Monoclinic ScPb2TaO6 from first principles

ScPb2TaO6 was built from ScPb2TaO6 (Fm-3m) by relaxing it anew from a structure of space group P21/c.

How was it computed?
HSE06: hybrid DFT (our DFT code), gave the structure
r2SCAN: meta-GGA DFT (our DFT code), relaxed for itself
MACE-MPA-0+D3(BJ): machine-learned potential, relaxed for itself

Computing times, on virtual CPUs of a shared AMD EPYC server
Method | k-points | One run
HSE06 (our DFT code) | 4×4×3 | 1.9 min on 2 CPUs
HSE06 (VASP) | 3×3×2 | not given
r2SCAN (our DFT code) | 4×4×3 | 66 s on 1 CPU
r2SCAN+rVV10 (VASP) | 4×4×3 | not given
mTASK (VASP) | 4×4×3 | not given
B1WC (VASP) | 3×3×2 | not given
HSE06+BSE (VASP) | 5×4×3 | not given
MACE-MPA-0+D3(BJ) | n/a | under 1 s on 1 CPU
One run is the wall time to compute the 20-atom cell from scratch, at fixed geometry with those k-points, plus any analysis of its bands, orbitals and charges, which differs between methods. Semilocal runs correct the energies, forces and stresses of HSE06 (VASP) and B1WC (VASP) for a coarse k-mesh, and a single run's time leaves them out. The time of a method with +BSE in its name includes its semilocal bands and screening, but not the run whose gap it borrows.

Spin-orbit coupling is left out of the properties listed below, though the crystal holds Pb.

Where are the atoms?
The crystal is monoclinic, P21/c (No. 14), with a = 5.753 Å, b = 5.728 Å, c = 9.901 Å, β = 125.3°. Its sites are O 4e (0.201, 0.997, 0.258), 4e (0.272, 0.274, 0.032), 4e (0.308, 0.762, 0.031); Sc 2a (0, 0, 0); Ta 2d (1/2, 0, 1/2); Pb 4e (0.740, 0.005, 0.249).

What does the calculation predict?
Band gap (eV): HSE06 gives 3.60, r2SCAN gives 3.03
Formation energy (eV/atom): HSE06 gives −2.415, r2SCAN gives −2.597, MACE-MPA-0+D3(BJ) gives −2.583
Volume per atom (Å³): HSE06 gives 13.31, r2SCAN gives 13.35, MACE-MPA-0+D3(BJ) gives 13.51
Bulk modulus (GPa): MACE-MPA-0+D3(BJ) gives 162
Harmonic-mean electron mass (m_e): r2SCAN gives 0.355
Shear modulus (GPa): MACE-MPA-0+D3(BJ) gives 65

In HSE06 the gap is nearly direct; the conduction edge is mainly Pb p. Excitons were added by the Bethe-Salpeter equation (HSE06+BSE, in VASP), on r2SCAN bands moved rigidly to the gap of HSE06. The equation's k-mesh and limited bands can put its refractive index 5% off, or 10% near the absorption edge. HSE06's gap is often 1 to 3 eV too narrow in a wide-gap crystal, and about 1 eV in a thin film, which puts the excitons too low by as much, and an index up to 15% too high. In HSE06+BSE, the mean refractive index at 589 nm is 2.63.

What has been measured?
A sample of this composition has been made, with a cell that fits Fm-3m (Caranoni et al., 1993).

What is known of its stability?
At 0 K, PBEsol in our DFT code finds it unstable, with imaginary vibration at the zone centre (down to 25i cm⁻¹).